Computed properties of Mo2SeTe3 (Pm)

The starting structure is that of MoTe2 (P2_1/m), with 1/4 of the Te replaced by Se in one ordered arrangement.

How was it computed?
Structure relaxed by PBE+D3(BJ) in the program VASP.

Computing times, on virtual CPUs of a shared server
Method | k-points | One run
PBE+D3(BJ) (VASP) | 6×10×3 | 4.4 min on 2 CPUs
One run is the wall time to compute the 12-atom cell from scratch, at fixed geometry with those k-points, plus any analysis of its bands, orbitals and charges, which differs between methods.

The density of states is a broadened average over interpolated bands, and can be 20% or more from the value at the Fermi level itself.

Where are the atoms?
The crystal is monoclinic (Pm). Its primitive cell in POSCAR format:
Mo2SeTe3
1.0
6.2446 0 0.0212
0 3.4121 0
-0.8897 0 13.0542
Se Mo Te
2 4 6
Direct
0.1275 0.5 0.1439
0.9038 0.5 0.5984
0.2749 0.5 0.51
0.6542 0 0.4989
0.2159 0 0.0111
0.8563 0.5 0.993
0.5218 0.5 0.3489
0.4071 0 0.6611
0.6254 0 0.1142
0.4511 0.5 0.8942
0.9419 0 0.8407
0.02 0 0.3854

What does the calculation predict?
Property | PBE+D3(BJ)
Formation energy (eV/atom) | −0.319
Volume per atom (Å³) | 23.18
Density of states within 0.4 eV of E_F (states/eV per atom) | 0.36

It has no band gap in PBE+D3(BJ), and the states at the Fermi level are mainly Mo d and Te p.